Cubic SrC6 from first principles

SrC6 was derived from SrB6 (Pm-3m) by replacing B by C.

The geometry is from r2SCAN (VASP, 520 eV cutoff) under symmetry constraints. Values from PBEsol (VASP), the machine-learned potential PET-OMat-S and MS2 (GPAW) follow a separate relaxation.

Computing times, on virtual CPUs of a shared Intel Xeon server
Method | k-points | One run
r2SCAN (VASP) | 9×9×9 | not given
r2SCAN (GPAW) | 9×9×9 | 1.7 min on 2 CPUs
PBEsol (VASP) | 9×9×9 | not given
MS2 (GPAW) | 9×9×9 | 2.3 min on 2 CPUs
PET-OMat-S | n/a | under 1 s on 1 CPU
One run is the wall time to compute the 7-atom cell from scratch, at fixed geometry with those k-points, plus any analysis of its bands, orbitals and charges, which differs between methods.

A machine-learned potential finds that this structure, once disturbed, distorts and gains at least 1369 meV per atom. The formation energy's elemental references include diamond-cubic C. The density of states is a broadened average over interpolated bands, and can be 20% or more from the value at the Fermi level itself.

The crystal is cubic (Pm-3m). Its primitive cell in fractional coordinates:
a, b, c = 4.106, 4.106, 4.106 Å; α, β, γ = 90°, 90°, 90°
C 0.1585 0.5 0.5
C 0.5 0.5 0.8415
C 0.5 0.5 0.1585
C 0.5 0.1585 0.5
C 0.5 0.8415 0.5
C 0.8415 0.5 0.5
Sr 0 0 0

Formation energy (eV/atom): r2SCAN gives 1.934, PBEsol gives 1.874, PET-OMat-S gives 1.829
Volume per atom (Å³): r2SCAN gives 9.89, PBEsol gives 9.06, PET-OMat-S gives 10.22, MS2 gives 10.63
Density of states at E_F (states/eV per atom): r2SCAN gives 0.44, PBEsol gives 0.47, MS2 gives 0.35

It has no band gap in r2SCAN, and the states at the Fermi level are mainly C p and C s. With 12×12×12 k-points in place of 9×9×9, r2SCAN gives a density of states at E_F of 0.40 states/eV per atom. Local-orbital optB88-vdW in the program CP2K disagrees on the volume per atom, giving 11.69 Å³.

At 0 K, PBEsol finds it unstable, with imaginary vibration at the zone centre (down to 750i cm⁻¹). In r2SCAN it is unstable against its elements.